Relaxed structures: MnFeSi2

In MnFeSi2, every Si atom was replaced by Ge, Sn or Pb. Each began in the structure of MnFeSi2, and the atoms and the lattice relaxed within its symmetry.

MnFeSi2 (P4/mmm), relaxed in PBEsol (VASP):
{"group": "P4/mmm", "cell": {"a": 3.891, "c": 2.743}, "sites": [["Fe", "1c", 0.5, 0.5, 0], ["Mn", "1a", 0, 0, 0], ["Si", "2e", 0, 0.5, 0.5]]}

MnFeSi2 (P4/mmm), relaxed in OFR2 (VASP):
{"group": "P4/mmm", "cell": {"a": 3.885, "c": 2.74}, "sites": [["Fe", "1c", 0.5, 0.5, 0], ["Mn", "1a", 0, 0, 0], ["Si", "2e", 0, 0.5, 0.5]]}

MnFeGe2 (P4/mmm), spin-polarized, relaxed in OFR2 (VASP) (doubtful):
{"group": "P4/mmm", "cell": {"a": 4.126, "c": 2.867}, "sites": [["Fe", "1c", 0.5, 0.5, 0], ["Ge", "2e", 0, 0.5, 0.5], ["Mn", "1a", 0, 0, 0]]}

MnFeGe2 (P4/mmm), held on the lattice of MnFeSi2, spin-polarized, relaxed in PBEsol (VASP):
{"group": "P4/mmm", "cell": {"a": 3.891, "c": 2.743}, "sites": [["Fe", "1c", 0.5, 0.5, 0], ["Ge", "2e", 0, 0.5, 0.5], ["Mn", "1a", 0, 0, 0]]}

MnFeGe2 (P4/mmm), held on the lattice of MnFeSi2, spin-polarized, relaxed in r2SCAN (VASP):
{"group": "P4/mmm", "cell": {"a": 3.888, "c": 2.738}, "sites": [["Fe", "1c", 0.5, 0.5, 0], ["Ge", "2e", 0, 0.5, 0.5], ["Mn", "1a", 0, 0, 0]]}

MnFeGe2 (P4/mmm), held on the lattice of MnFeSi2, spin-polarized, relaxed in OFR2 (VASP):
{"group": "P4/mmm", "cell": {"a": 3.885, "c": 2.74}, "sites": [["Fe", "1c", 0.5, 0.5, 0], ["Ge", "2e", 0, 0.5, 0.5], ["Mn", "1a", 0, 0, 0]]}
